In2Ga2SeTe3 (P3m1)

The starting structure is that of GaTe (P6_3/mmc), with 1/4 of the Te replaced by Se and 1/2 of the Ga replaced by In in one ordered arrangement.

Method
The geometry is from r2SCAN+rVV10 (our DFT code, 500 eV cutoff) under symmetry constraints. Single-point runs followed with the hybrid HSE06 (our DFT code) and the hybrid HISS (our DFT code). Values from rVV10 (our DFT code) follow a separate relaxation.

Computing times, on virtual CPUs of a shared AMD EPYC server
Method | k-points | One run
r2SCAN+rVV10 (our DFT code) | 10×10×2 | 1.8 min on 1 CPU
rVV10 (our DFT code) | 10×10×2 | 80 s on 1 CPU
r2SCAN (our DFT code) | 10×10×2 | 56 s on 1 CPU
r2SCAN+SOC (VASP) | 10×10×2 | not given
HISS (our DFT code) | 6×6×1 | 73 s on 2 CPUs
HSE06 (our DFT code) | 10×10×2 | 3.5 min on 8 CPUs
HSE06 (VASP) | 6×6×1 | not given
One run is the wall time to compute the 8-atom cell from scratch, at fixed geometry with those k-points, plus any analysis of its bands, orbitals and charges, which differs between methods.

Spin-orbit coupling is left out of the properties listed below, though the crystal holds Te. HISS is a doubly range-separated hybrid on PBE, with exact exchange only at middle range.

Properties
Property | Method and value
Band gap (eV) | r2SCAN+rVV10 gives 0.33, HSE06 gives 0.59, HISS gives 0.80
Formation energy (eV/atom) | r2SCAN+rVV10 gives −0.429, rVV10 gives −0.318
Volume per atom (Å³) | r2SCAN+rVV10 gives 31.50, rVV10 gives 32.84
Harmonic-mean electron mass (m_e) | r2SCAN+rVV10 gives 0.125, HSE06 gives 0.130
Harmonic-mean hole mass (m_e) | r2SCAN+rVV10 gives 0.21, HSE06 gives 0.21
Highest TO phonon at Γ (cm⁻¹) | r2SCAN+rVV10 gives 253, rVV10 gives 233

In r2SCAN+rVV10 the gap is nearly direct; the valence edge is mainly Te p and Se p.

Stability
At 0 K, r2SCAN+rVV10 finds no imaginary vibration at the zone centre.

Structure
The crystal is trigonal, P3m1 (No. 156), with a = 4.110 Å, c = 17.225 Å. Its sites are Ga 1b (1/3, 2/3, 0.1646), 1c (2/3, 1/3, 0.8390); Se 1b (1/3, 2/3, 0.8975); In 1c (2/3, 1/3, 0.6873), 1b (1/3, 2/3, 0.3158); Te 1c (2/3, 1/3, 0.4023), 1c (2/3, 1/3, 0.0923), 1b (1/3, 2/3, 0.6013).